Relaxed structures: Zn2V2O7

A uniaxial stress strained Zn2V2O7 along [001]. Positive strain is tensile. The atoms and the rest of the lattice relaxed, so that the only stress is the imposed one.

Zn2V2O7 (C2/c), relaxed in r2SCAN0:
{"group": "C2/c", "cell": {"a": 7.452, "b": 8.235, "c": 10.043, "beta": 111.75}, "sites": [["O", "4e", 0, 0.0627, 0.75], ["O", "8f", 0.1068, 0.481, 0.6388], ["O", "8f", 0.1471, 0.1642, 0.1158], ["O", "8f", 0.2432, 0.1525, 0.6051], ["V", "8f", 0.199, 0.0057, 0.7065], ["Zn", "8f", 0.052, 0.3244, 0.4787]]}

Zn2V2O7 (C2/c), -0.5% uniaxial strain along [001], relaxed in r2SCAN:
{"group": "C2/c", "cell": {"a": 7.47, "b": 8.281, "c": 10.047, "beta": 111.51}, "sites": [["O", "4e", 0, 0.3108, 0.25], ["O", "8f", 0.1108, 0.0958, 0.6051], ["O", "8f", 0.2148, 0.2704, 0.8617], ["O", "8f", 0.2154, 0.416, 0.6131], ["V", "8f", 0.2439, 0.2548, 0.2943], ["Zn", "8f", 0.1771, 0.0745, 0.9789]]}

Zn2V2O7 (C2/c), -0.5% uniaxial strain along [001], relaxed in PBEsol:
{"group": "C2/c", "cell": {"a": 7.531, "b": 8.263, "c": 10.037, "beta": 111.32}, "sites": [["O", "4e", 0, 0.3163, 0.25], ["O", "8f", 0.1111, 0.0971, 0.6043], ["O", "8f", 0.2178, 0.2703, 0.8625], ["O", "8f", 0.2251, 0.416, 0.6161], ["V", "8f", 0.2402, 0.2565, 0.2934], ["Zn", "8f", 0.1728, 0.076, 0.9776]]}

Zn2V2O7 (C2/c), -0.5% uniaxial strain along [001], relaxed in r2SCAN+rVV10:
{"group": "C2/c", "cell": {"a": 7.317, "b": 8.267, "c": 10.009, "beta": 111.33}, "sites": [["O", "4e", 0, 0.0508, 0.75], ["O", "8f", 0.0967, 0.4784, 0.639], ["O", "8f", 0.159, 0.1667, 0.1077], ["O", "8f", 0.2469, 0.1581, 0.6074], ["V", "8f", 0.2051, 0.002, 0.7045], ["Zn", "8f", 0.0467, 0.3223, 0.4808]]}

Zn2V2O7 (C2/c), -0.5% uniaxial strain along [001], relaxed in r2SCAN0:
{"group": "C2/c", "cell": {"a": 7.454, "b": 8.254, "c": 9.997, "beta": 111.72}, "sites": [["O", "4e", 0, 0.3121, 0.25], ["O", "8f", 0.1117, 0.0973, 0.6052], ["O", "8f", 0.2176, 0.2691, 0.8611], ["O", "8f", 0.2178, 0.4138, 0.6148], ["V", "8f", 0.2426, 0.2557, 0.294], ["Zn", "8f", 0.1766, 0.0745, 0.9786]]}

Zn2V2O7 (C2/c), -0.5% uniaxial strain along [001], relaxed in HSE06:
{"group": "C2/c", "cell": {"a": 7.602, "b": 8.311, "c": 10.068, "beta": 111.74}, "sites": [["O", "4e", 0, 0.3198, 0.25], ["O", "8f", 0.1129, 0.1, 0.6041], ["O", "8f", 0.2243, 0.2676, 0.8621], ["O", "8f", 0.2311, 0.412, 0.6192], ["V", "8f", 0.2371, 0.2583, 0.2929], ["Zn", "8f", 0.1712, 0.0761, 0.9767]]}

Zn2V2O7 (C2/c), -1% uniaxial strain along [001], relaxed in r2SCAN:
{"group": "C2/c", "cell": {"a": 7.474, "b": 8.3, "c": 9.997, "beta": 111.42}, "sites": [["O", "4e", 0, 0.3101, 0.25], ["O", "8f", 0.1107, 0.0956, 0.6052], ["O", "8f", 0.2144, 0.2705, 0.8616], ["O", "8f", 0.2144, 0.4155, 0.612], ["V", "8f", 0.244, 0.2548, 0.2948], ["Zn", "8f", 0.1768, 0.0746, 0.9787]]}

Zn2V2O7 (C2/c), -1% uniaxial strain along [001], relaxed in PBEsol:
{"group": "C2/c", "cell": {"a": 7.533, "b": 8.282, "c": 9.987, "beta": 111.24}, "sites": [["O", "4e", 0, 0.3156, 0.25], ["O", "8f", 0.111, 0.0968, 0.6044], ["O", "8f", 0.2173, 0.2705, 0.8624], ["O", "8f", 0.224, 0.4155, 0.615], ["V", "8f", 0.2404, 0.2565, 0.294], ["Zn", "8f", 0.1727, 0.076, 0.9774]]}

Zn2V2O7 (C2/c), -1% uniaxial strain along [001], relaxed in r2SCAN+rVV10:
{"group": "C2/c", "cell": {"a": 7.324, "b": 8.285, "c": 9.971, "beta": 111.41}, "sites": [["O", "4e", 0, 0.3007, 0.25], ["O", "8f", 0.1105, 0.0917, 0.6076], ["O", "8f", 0.1984, 0.416, 0.6067], ["O", "8f", 0.2075, 0.2716, 0.861], ["V", "8f", 0.2496, 0.2478, 0.704], ["Zn", "8f", 0.1836, 0.0725, 0.9805]]}

Zn2V2O7 (C2/c), -1% uniaxial strain along [001], relaxed in r2SCAN0:
{"group": "C2/c", "cell": {"a": 7.456, "b": 8.273, "c": 9.947, "beta": 111.63}, "sites": [["O", "4e", 0, 0.3114, 0.25], ["O", "8f", 0.1117, 0.097, 0.6053], ["O", "8f", 0.2168, 0.4132, 0.6136], ["O", "8f", 0.2172, 0.2692, 0.8611], ["V", "8f", 0.2427, 0.2558, 0.2946], ["Zn", "8f", 0.1764, 0.0746, 0.9784]]}

Zn2V2O7 (C2/c), -1% uniaxial strain along [001], relaxed in HSE06:
{"group": "C2/c", "cell": {"a": 7.604, "b": 8.331, "c": 10.017, "beta": 111.67}, "sites": [["O", "4e", 0, 0.3191, 0.25], ["O", "8f", 0.1128, 0.0998, 0.6043], ["O", "8f", 0.2238, 0.2677, 0.862], ["O", "8f", 0.23, 0.4116, 0.6181], ["V", "8f", 0.2373, 0.2583, 0.2935], ["Zn", "8f", 0.1712, 0.0762, 0.9766]]}

Zn2V2O7 (C2/c), -1.5% uniaxial strain along [001], relaxed in r2SCAN:
{"group": "C2/c", "cell": {"a": 7.476, "b": 8.319, "c": 9.946, "beta": 111.33}, "sites": [["O", "4e", 0, 0.3095, 0.25], ["O", "8f", 0.1106, 0.0953, 0.6055], ["O", "8f", 0.2135, 0.4149, 0.6108], ["O", "8f", 0.214, 0.2706, 0.8616], ["V", "8f", 0.2441, 0.2549, 0.2954], ["Zn", "8f", 0.1766, 0.0747, 0.9785]]}

Zn2V2O7 (C2/c), -1.5% uniaxial strain along [001], relaxed in PBEsol:
{"group": "C2/c", "cell": {"a": 7.534, "b": 8.302, "c": 9.936, "beta": 111.16}, "sites": [["O", "4e", 0, 0.3148, 0.25], ["O", "8f", 0.1108, 0.0965, 0.6047], ["O", "8f", 0.2168, 0.2706, 0.8623], ["O", "8f", 0.2228, 0.4149, 0.6138], ["V", "8f", 0.2406, 0.2566, 0.2946], ["Zn", "8f", 0.1726, 0.0761, 0.9772]]}

Zn2V2O7 (C2/c), -1.5% uniaxial strain along [001], relaxed in r2SCAN+rVV10:
{"group": "C2/c", "cell": {"a": 7.329, "b": 8.303, "c": 9.921, "beta": 111.3}, "sites": [["O", "4e", 0, 0.3006, 0.25], ["O", "8f", 0.1104, 0.0913, 0.6078], ["O", "8f", 0.198, 0.4152, 0.6056], ["O", "8f", 0.2073, 0.2718, 0.861], ["V", "8f", 0.2497, 0.2475, 0.7035], ["Zn", "8f", 0.1832, 0.0726, 0.9802]]}

Zn2V2O7 (C2/c), -1.5% uniaxial strain along [001], relaxed in r2SCAN0:
{"group": "C2/c", "cell": {"a": 7.458, "b": 8.292, "c": 9.897, "beta": 111.55}, "sites": [["O", "4e", 0, 0.3106, 0.25], ["O", "8f", 0.1115, 0.0967, 0.6055], ["O", "8f", 0.2157, 0.4127, 0.6124], ["O", "8f", 0.2168, 0.2694, 0.861], ["V", "8f", 0.2429, 0.2558, 0.2951], ["Zn", "8f", 0.1763, 0.0746, 0.9782]]}

Zn2V2O7 (C2/c), -1.5% uniaxial strain along [001], relaxed in HSE06:
{"group": "C2/c", "cell": {"a": 7.606, "b": 8.351, "c": 9.967, "beta": 111.59}, "sites": [["O", "4e", 0, 0.3183, 0.25], ["O", "8f", 0.1126, 0.0995, 0.6044], ["O", "8f", 0.2233, 0.2678, 0.8619], ["O", "8f", 0.2288, 0.4112, 0.6169], ["V", "8f", 0.2375, 0.2583, 0.2941], ["Zn", "8f", 0.1711, 0.0762, 0.9765]]}

Zn2V2O7 (C2/c), -1.5% uniaxial strain along [001], other dimensions held, relaxed in r2SCAN:
{"group": "C2/c", "cell": {"a": 7.452, "b": 8.263, "c": 9.947, "beta": 111.31}, "sites": [["O", "4e", 0, 0.3077, 0.25], ["O", "8f", 0.1105, 0.0932, 0.6068], ["O", "8f", 0.2092, 0.4151, 0.6094], ["O", "8f", 0.2122, 0.2711, 0.8614], ["V", "8f", 0.2452, 0.2547, 0.2953], ["Zn", "8f", 0.1776, 0.0742, 0.9786]]}

Zn2V2O7 (C2/c), -1.5% uniaxial strain along [001], other dimensions held, relaxed in PBEsol:
{"group": "C2/c", "cell": {"a": 7.515, "b": 8.243, "c": 9.936, "beta": 111.11}, "sites": [["O", "4e", 0, 0.3131, 0.25], ["O", "8f", 0.1107, 0.0946, 0.6058], ["O", "8f", 0.2149, 0.2711, 0.8621], ["O", "8f", 0.2187, 0.4153, 0.6124], ["V", "8f", 0.2416, 0.2564, 0.2944], ["Zn", "8f", 0.1733, 0.0757, 0.9774]]}

Zn2V2O7 (C2/c), -1.5% uniaxial strain along [001], other dimensions held, relaxed in r2SCAN+rVV10:
{"group": "C2/c", "cell": {"a": 7.295, "b": 8.248, "c": 9.921, "beta": 111.33}, "sites": [["O", "4e", 0, 0.2988, 0.25], ["O", "8f", 0.1104, 0.0887, 0.6097], ["O", "8f", 0.193, 0.4148, 0.6037], ["O", "8f", 0.2054, 0.272, 0.8609], ["V", "8f", 0.2482, 0.2475, 0.7037], ["Zn", "8f", 0.1848, 0.0718, 0.9803]]}

Zn2V2O7 (C2/c), -1.5% uniaxial strain along [001], other dimensions held, relaxed in r2SCAN0:
{"group": "C2/c", "cell": {"a": 7.442, "b": 8.234, "c": 9.897, "beta": 111.49}, "sites": [["O", "4e", 0, 0.3089, 0.25], ["O", "8f", 0.1115, 0.0952, 0.6065], ["O", "8f", 0.212, 0.4132, 0.6113], ["O", "8f", 0.2151, 0.2698, 0.8608], ["V", "8f", 0.2438, 0.2555, 0.295], ["Zn", "8f", 0.1768, 0.0743, 0.9782]]}

Zn2V2O7 (C2/c), -1.5% uniaxial strain along [001], other dimensions held, relaxed in HSE06:
{"group": "C2/c", "cell": {"a": 7.585, "b": 8.292, "c": 9.967, "beta": 111.5}, "sites": [["O", "4e", 0, 0.3167, 0.25], ["O", "8f", 0.1124, 0.098, 0.6052], ["O", "8f", 0.2213, 0.2684, 0.8616], ["O", "8f", 0.2252, 0.4117, 0.6158], ["V", "8f", 0.2385, 0.2581, 0.2939], ["Zn", "8f", 0.1718, 0.0758, 0.9767]]}
